Tetragonal LaCu2B2C from first principles

This crystal was derived from LaIr2B2C (I4/mmm) by replacing Ir by Cu.

Structure relaxed by r2SCAN in our DFT code. Relaxed separately: PBEsol (our DFT code).

Computing times, on virtual CPUs of a shared AMD EPYC server
Method | k-points | One run
r2SCAN (our DFT code) | 11×11×11 | 53 s on 1 CPU
PBEsol (our DFT code) | 11×11×11 | 24 s on 1 CPU
MS-PBEl (VASP) | 11×11×11 | not given
r2SCAN+SOC (our DFT code) | 11×11×11 | 2 min on 1 CPU
HSE06 (our DFT code) | 9×9×9 | 33 s on 6 CPUs
HISS (our DFT code) | 9×9×9 | 40 s on 6 CPUs
One run is the wall time to compute the 6-atom cell from scratch, at fixed geometry with those k-points, plus any analysis of its bands, orbitals and charges, which differs between methods.

The formation energy's elemental references include diamond-cubic C. The plasma energy is the unscreened one, from the bands' slopes on the Fermi surface, which was sampled on a fine grid of its own, and not on the k-mesh. It is not the plasmon's energy, which is shifted by transitions between bands. Among metals that have been measured, Drude fits to optical data mostly come within 10% of such values for simple and noble metals. They are up to about 40% lower for transition metals and their compounds, and lower still for strongly correlated ones. The mean over directions is a root mean square. The product ρλ of resistivity and mean free path follows from the Fermi surface alone, which was sampled on a fine grid of its own, and not on the k-mesh. It assumes one mean free path λ for all electrons, and gives neither ρ nor λ by itself. The smaller it is, the less resistivity a thin film's or wire's surfaces add. As a guide to real films it is rough: among metals that have been measured, fits to resistivity against thickness match it for some, and are larger for most, at times tenfold. The mean over directions is a harmonic one.

data_LaCu2B2C
_symmetry_space_group_name_H-M 'I4/mmm'
_symmetry_Int_Tables_number 139
_cell_length_a 3.739
_cell_length_b 3.739
_cell_length_c 10.786
_cell_angle_alpha 90
_cell_angle_beta 90
_cell_angle_gamma 90
loop_
_atom_site_label
_atom_site_fract_x
_atom_site_fract_y
_atom_site_fract_z
B1 0 0 0.3644
C1 0 0 0.5
La1 0 0 0
Cu1 0 0.5 0.25

At 0 K, PBEsol finds an imaginary vibration in a supercell of 384 atoms, which may only come from too few k-points, though PBEsol in the program GPAW finds no imaginary vibration at the zone centre.

Formation energy (eV/atom): r2SCAN gives −0.291, PBEsol gives −0.242
Volume per atom (Å³): r2SCAN gives 12.56, PBEsol gives 12.14
Drude plasma energy (mean over directions), in eV: r2SCAN gives 4.71, PBEsol gives 4.98
Resistivity times mean free path, ρλ (mean over directions), in 10⁻¹⁶ Ω m²: r2SCAN gives 14.3, PBEsol gives 11.1

It has no band gap in r2SCAN. It has none in HSE06 or HISS either.